Relaxed structures: AlAsO4

In AlAsO4, every As atom was replaced by P, Sb or Bi. Each began in the structure of AlAsO4, and the atoms and the lattice relaxed within its symmetry.

AlBiO4 (P3121), relaxed in PBE (Quantum ESPRESSO):
{"group": "P3_121", "cell": {"a": 5.3, "c": 12.331}, "sites": [["Al", "3a", 0, 0.4469, "2/3"], ["Bi", "3b", 0, 0.4437, "1/6"], ["O", "6c", 0.0593, 0.6668, 0.7839], ["O", "6c", 0.0987, 0.7019, 0.2991]]}

AlSbO4 (P3121), held on the lattice of AlAsO4, relaxed in PBE (Quantum ESPRESSO):
{"group": "P3_121", "cell": {"a": 5.137, "c": 11.481}, "sites": [["Al", "3a", 0, 0.438, "2/3"], ["O", "6c", 0.0618, 0.6745, 0.7882], ["O", "6c", 0.084, 0.6935, 0.2963], ["Sb", "3b", 0, 0.4356, "1/6"]]}
